Relaxed structures: Ba2Au3CuAs4

In Ba2Au3CuAs4, one As atom in 12 (site 3 of 3) was replaced by P, Ge or Sb. All runs used one cell of 30 atoms, in which the atoms and the lattice relaxed.

Ba2Au3CuAs4 (C222), relaxed in PBEsol:
{"group": "C222", "cell": {"a": 6.467, "b": 6.499, "c": 10.356}, "sites": [["As", "2c", 0, 0.5, 0.5], ["As", "2d", 0, 0, 0.5], ["As", "4k", 0.25, 0.25, 0.1237], ["Au", "2b", 0, 0.5, 0], ["Au", "4k", 0.25, 0.25, 0.374], ["Ba", "4k", 0.25, 0.25, 0.754], ["Cu", "2a", 0, 0, 0]]}

P substituting for As (site 3 of 3) in Ba2Au3CuAs4 (C222), 1 in 12, relaxed in PBEsol:
30
Lattice="-4.5685 -4.5717 0 -4.5626 9.1376 0 0 0 -10.3547" pbc="T T T"
Cu -4.567 -0.002 -10.323
As -6.826 0.003 -9.079
As -2.307 -0.007 -9.079
As -6.848 4.567 -9.09
Ba -4.555 -2.308 -7.865
Ba -4.578 2.304 -7.865
Ba -4.564 6.853 -7.726
Au -6.837 -0.009 -6.488
Au -2.296 0.005 -6.488
Au -6.848 4.567 -6.494
As -2.287 -2.285 -5.169
As -4.567 -0.002 -5.167
As -0.005 0.001 -5.168
As -6.846 2.282 -5.169
As -2.282 2.284 -5.173
As -4.56 4.566 -5.168
Au -4.567 -2.288 -3.832
Au -4.567 2.284 -3.832
Au -4.564 6.853 -3.811
Ba -6.84 -0.013 -2.533
Ba -2.293 0.009 -2.533
Ba -6.848 4.567 -2.545
P -4.564 6.853 -1.373
As -4.515 -2.341 -1.229
As -4.618 2.338 -1.229
Cu -4.573 4.808 -0.055
Cu -4.554 8.897 -0.055
Au -7.046 2.276 -0.032
Au -2.282 2.284 -0.01
Au -6.65 6.858 -0.032

P substituting for As (site 3 of 3) in Ba2Au3CuAs4 (C222), 1 in 12, relaxed in r2SCAN:
30
Lattice="-4.6302 -4.6296 0 -4.6313 9.2603 0 0 0 -10.4415" pbc="T T T"
Cu -4.631 0 -10.406
As -6.915 0.01 -9.152
As -2.346 -0.009 -9.152
As -6.946 4.63 -9.15
Ba -4.618 -2.342 -7.935
Ba -4.643 2.343 -7.935
Ba -4.631 6.945 -7.77
Au -6.93 -0.003 -6.521
Au -2.331 0.004 -6.521
Au -6.946 4.63 -6.513
As -2.321 -2.314 -5.211
As -4.631 0 -5.216
As -0.01 0.004 -5.211
As -6.94 2.315 -5.211
As -2.315 2.315 -5.223
As -4.621 4.626 -5.211
Au -4.633 -2.313 -3.891
Au -4.628 2.314 -3.891
Au -4.631 6.945 -3.866
Ba -6.935 -0.011 -2.554
Ba -2.326 0.012 -2.554
Ba -6.946 4.63 -2.574
P -4.631 6.945 -1.398
As -4.581 -2.36 -1.254
As -4.68 2.361 -1.254
Cu -4.667 4.911 -0.057
Cu -4.595 8.98 -0.057
Au -7.169 2.313 -0.019
Au -2.315 2.315 -0.017
Au -6.724 6.949 -0.019

P substituting for As (site 3 of 3) in Ba2Au3CuAs4 (C222), 1 in 12, relaxed in HSE06:
30
Lattice="-4.5735 -4.5738 0 -4.6035 9.1777 0 0 0 -10.603" pbc="T T T"
Cu -4.583 0.01 -10.581
As -6.861 0.023 -9.271
As -2.306 -0.003 -9.271
As -6.885 4.599 -9.275
Ba -4.566 -2.299 -8.07
Ba -4.601 2.319 -8.07
Ba -4.598 6.886 -7.942
Au -6.864 0.009 -6.658
Au -2.303 0.011 -6.658
Au -6.885 4.599 -6.661
As -2.286 -2.287 -5.29
As -4.583 0.01 -5.296
As -0.004 -0.004 -5.292
As -6.881 2.307 -5.29
As -2.297 2.297 -5.299
As -4.589 4.597 -5.292
Au -4.579 -2.282 -3.919
Au -4.588 2.302 -3.919
Au -4.598 6.886 -3.875
Ba -6.869 0.008 -2.574
Ba -2.298 0.012 -2.574
Ba -6.885 4.599 -2.587
P -4.598 6.886 -1.403
As -4.538 -2.326 -1.298
As -4.629 2.346 -1.298
Au -7.062 2.307 -0.034
Au -2.297 2.297 -0.008
Cu -4.609 4.789 -0.049
Au -6.709 6.891 -0.034
Cu -4.588 8.982 -0.049

Ge substituting for As (site 3 of 3) in Ba2Au3CuAs4 (C222), 1 in 12, relaxed in PBEsol:
30
Lattice="-4.5846 -4.5896 0 -4.5907 9.1854 0 0 0 -10.3314" pbc="T T T"
Cu -4.587 0.002 -10.294
Au -2.294 2.297 -10.323
As -6.865 0.011 -9.058
As -2.309 -0.006 -9.058
As -6.882 4.595 -9.053
Ba -4.581 -2.302 -7.793
Ba -4.593 2.306 -7.793
Ba -4.59 6.89 -7.764
Au -6.875 0 -6.46
Au -2.298 0.004 -6.46
Au -6.882 4.595 -6.443
As -2.291 -2.289 -5.165
As -4.587 0.002 -5.167
As -0.007 -0.006 -5.163
As -6.882 2.294 -5.165
As -2.294 2.297 -5.174
As -4.582 4.6 -5.163
Au -4.586 -2.295 -3.862
Au -4.587 2.299 -3.862
Au -4.59 6.89 -3.839
Ba -6.882 4.595 -2.576
Ba -6.86 -0.017 -2.547
Ba -2.314 0.021 -2.547
As -4.554 -2.334 -1.26
As -4.619 2.338 -1.26
Ge -4.59 6.89 -1.305
Au -6.98 2.301 -0.027
Cu -4.587 4.65 -0.016
Au -6.784 6.889 -0.027
Cu -4.593 9.129 -0.016

Ge substituting for As (site 3 of 3) in Ba2Au3CuAs4 (C222), 1 in 12, relaxed in r2SCAN:
30
Lattice="-4.6436 -4.6454 0 -4.6559 9.3031 0 0 0 -10.4233" pbc="T T T"
Au -2.326 2.327 -10.411
Cu -4.648 0.004 -10.333
As -6.94 0.017 -9.133
As -2.355 -0.009 -9.133
As -6.976 4.656 -9.122
Ba -4.64 -2.338 -7.866
Ba -4.656 2.346 -7.866
Ba -4.654 6.978 -7.822
Au -6.962 0.005 -6.492
Au -2.333 0.003 -6.492
Au -6.976 4.656 -6.465
As -2.322 -2.317 -5.211
As -4.648 0.004 -5.214
As -0.012 -0.011 -5.211
As -6.973 2.325 -5.211
As -2.326 2.327 -5.226
As -4.64 4.664 -5.211
Au -4.649 -2.327 -3.92
Au -4.647 2.335 -3.92
Au -4.654 6.978 -3.877
Ba -6.939 -0.018 -2.568
Ba -2.356 0.026 -2.568
Ba -6.976 4.656 -2.613
As -4.608 -2.388 -1.277
As -4.688 2.396 -1.277
Ge -4.654 6.978 -1.337
Au -7.116 2.332 -0.035
Cu -4.664 4.728 -0.04
Au -6.835 6.979 -0.035
Cu -4.643 9.228 -0.04

Ge substituting for As (site 3 of 3) in Ba2Au3CuAs4 (C222), 1 in 12, relaxed in HSE06:
30
Lattice="-4.5854 -4.5919 0 -4.6321 9.2304 0 0 0 -10.5859" pbc="T T T"
Au -2.308 2.311 -10.572
Cu -4.601 0.016 -10.516
As -6.917 4.631 -9.269
As -6.881 0.03 -9.247
As -2.321 0.001 -9.247
Ba -4.587 -2.297 -7.995
Ba -4.615 2.329 -7.995
Ba -4.624 6.927 -7.978
Au -6.901 0.025 -6.619
Au -2.301 0.006 -6.619
Au -6.917 4.631 -6.625
As -4.601 0.016 -5.298
As -6.918 2.328 -5.297
As -2.308 2.311 -5.308
As -4.615 4.642 -5.292
As -6.916 6.933 -5.297
As -4.634 9.211 -5.292
Au -4.593 -2.293 -3.957
Au -4.609 2.325 -3.957
Au -4.624 6.927 -3.878
Ba -6.867 -0.005 -2.607
Ba -2.334 0.036 -2.607
Ba -6.917 4.631 -2.633
Ge -4.624 6.927 -1.353
As -4.552 -2.358 -1.33
As -4.649 2.389 -1.33
Cu -0.033 -0.028 -0.008
Au -7.033 2.306 -0.035
Cu -4.583 4.651 -0.008
Au -6.801 6.956 -0.035

Sb substituting for As (site 3 of 3) in Ba2Au3CuAs4 (C222), 1 in 12, relaxed in PBEsol:
30
Lattice="-4.6247 -4.6057 0 -4.6031 9.1898 0 0 0 -10.3922" pbc="T T T"
Cu -4.612 -4.375 -10.354
Au -2.509 -2.334 -10.351
Au -6.726 2.32 -10.351
Au -2.305 2.296 -10.372
Cu -4.623 4.36 -10.354
As -2.295 -0.007 -9.106
As -6.919 4.588 -9.062
As -2.315 4.599 -9.106
Ba -4.607 6.891 -7.89
Ba -4.641 -2.287 -7.773
Ba -4.594 2.273 -7.773
Au -2.299 -0.01 -6.502
Au -6.919 4.588 -6.478
Au -2.311 4.601 -6.502
As -4.618 -0.007 -5.213
As -6.929 2.285 -5.204
As -2.305 2.296 -5.206
As -4.609 4.596 -5.207
As -6.909 6.89 -5.204
As -4.604 9.185 -5.207
Au -4.62 -2.306 -3.935
Au -4.615 2.292 -3.935
Au -4.607 6.891 -3.923
Ba -6.913 -0.023 -2.581
Ba -2.322 0.009 -2.581
Ba -6.919 4.588 -2.6
As -4.68 -2.237 -1.345
As -4.555 2.222 -1.345
Sb -4.607 6.891 -1.177
Cu -4.618 -0.007 -0.03

Sb substituting for As (site 3 of 3) in Ba2Au3CuAs4 (C222), 1 in 12, relaxed in r2SCAN:
30
Lattice="-4.6894 -4.6657 0 -4.6706 9.3126 0 0 0 -10.4683" pbc="T T T"
Cu -4.678 -4.429 -10.439
Au -2.536 -2.374 -10.432
Au -2.338 2.327 -10.436
Au -6.83 2.361 -10.432
Cu -4.688 4.416 -10.439
As -2.331 -0.006 -9.164
As -2.346 4.659 -9.164
As -7.018 4.65 -9.116
Ba -4.674 6.983 -7.944
Ba -4.706 -2.315 -7.829
Ba -4.661 2.302 -7.829
Au -2.332 -0.008 -6.52
Au -7.018 4.65 -6.494
Au -2.345 4.661 -6.52
As -4.683 -0.006 -5.248
As -7.028 2.316 -5.242
As -2.338 2.327 -5.24
As -4.676 4.657 -5.245
As -7.009 6.984 -5.242
As -4.672 9.309 -5.245
Au -4.683 -2.336 -3.989
Au -4.683 2.324 -3.989
Au -4.674 6.983 -3.983
Ba -7.01 -0.026 -2.601
Ba -2.356 0.013 -2.601
Ba -7.018 4.65 -2.627
As -4.739 -2.269 -1.355
As -4.627 2.256 -1.355
Sb -4.674 6.983 -1.204
Cu -4.683 -0.006 -0.04

Sb substituting for As (site 3 of 3) in Ba2Au3CuAs4 (C222), 1 in 12, relaxed in HSE06:
30
Lattice="-4.6297 -4.613 0 -4.6409 9.2373 0 0 0 -10.641" pbc="T T T"
Cu -4.63 -4.413 -10.611
Au -2.492 -2.33 -10.604
Au -6.775 2.337 -10.604
Au -2.319 2.31 -10.623
Cu -4.637 4.421 -10.611
As -2.313 0.003 -9.291
As -6.954 4.622 -9.26
As -2.325 4.618 -9.291
Ba -4.639 6.929 -8.1
Ba -4.649 -2.291 -7.979
Ba -4.617 2.298 -7.979
Au -2.308 -0.006 -6.67
Au -6.954 4.622 -6.651
Au -2.329 4.626 -6.67
As -2.312 -2.304 -5.33
As -4.633 0.004 -5.332
As -6.955 2.312 -5.33
As -2.319 2.31 -5.328
As -4.635 4.625 -5.332
As -4.643 9.233 -5.332
Au -4.631 -2.307 -4.008
Au -4.636 2.314 -4.008
Au -4.639 6.929 -4.01
Ba -6.954 4.622 -2.651
Ba -6.929 -0.011 -2.627
Ba -2.338 0.019 -2.627
As -4.675 -2.257 -1.39
As -4.592 2.264 -1.39
Sb -4.639 6.929 -1.25
Cu -4.633 0.004 -0.011
